Monoclinic Zr4CoPdP2 from first principles

The starting structure is a calculated one from the Open Quantum Materials Database.

How was it computed?
The geometry is from PBEsol (Quantum ESPRESSO, 45 Ry cutoff) under symmetry constraints. Single-point runs followed with the hybrid HSE06 (VASP) and r2SCAN (VASP). Values from the machine-learned potential PET-OMat-S follow a separate relaxation.

Computing times, on virtual CPUs of a shared Intel Xeon server
Method | k-points | One run
PBEsol (Quantum ESPRESSO) | 8×11×6 | 3.3 min on 16 CPUs
r2SCAN (VASP) | 8×11×6 | not given
r2SCAN-L (VASP) | 8×11×6 | not given
TM (VASP) | 8×11×6 | not given
HSE06 (VASP) | 6×10×6 | not given
PET-OMat-S | n/a | 2.3 s on 1 CPU
PBEsol+DMFT (w2dynamics) | 10×8×6 | not given
One run is the wall time to compute the 8-atom cell from scratch, at fixed geometry with those k-points, plus any analysis of its bands, orbitals and charges, which differs between methods. HSE06 (VASP) takes its exact exchange from every second k-point along each axis. DMFT's k-points and times are for primitive cells, which can have fewer atoms, and one run covers its bands and all the iterations of its loop.

The properties listed below are for a state with no moment on Co. The formation energy's elemental references include orthorhombic P. HSE06 tends to make a metal's bands too wide and its moments too large, so a GGA is often nearer to measurement. The density of states is a broadened average over interpolated bands, and can be 20% or more from the value at the Fermi level itself.

What does the calculation predict?
Property | Method and value
Formation energy (eV/atom) | PBEsol gives −1.029, PET-OMat-S gives −0.965
Volume per atom (Å³) | PBEsol gives 16.92, PET-OMat-S gives 17.49
Bulk modulus (GPa) | PET-OMat-S gives 142
Density of states at E_F (states/eV per atom) | PBEsol gives 0.71, HSE06 gives 0.45, r2SCAN gives 0.63

It has no band gap in PBEsol. It has none in HSE06 either. Dynamical mean-field theory (PBEsol+DMFT in w2dynamics; U = 7.3 eV and J = 0.88 eV on Co d; U = 5.1 eV and J = 0.7 eV on Pd d; a static U of 2 eV on P p) describes the paramagnet at 600 K. Such results depend on U and J, and some true Mott insulators stay metals. The paramagnet is a Fermi liquid. It has a mass enhancement of 1.1 and no large unscreened d moment.

What is known of its stability?
At 0 K, PET-OMat-S finds no imaginary vibration in a supercell of 32 atoms.

Where are the atoms?
The crystal is monoclinic, Pm (No. 6), with a = 5.260 Å, b = 3.676 Å, c = 7.467 Å, β = 110.4°. Its sites are P 1a (0.599, 0, 0.139), 1b (0.867, 1/2, 0.725); Co 1a (0.072, 0, 0.641); Zr 1a (0.002, 0, 0.000), 1a (0.503, 0, 0.522), 1b (0.944, 1/2, 0.379), 1b (0.435, 1/2, 0.855); Pd 1b (0.362, 1/2, 0.230).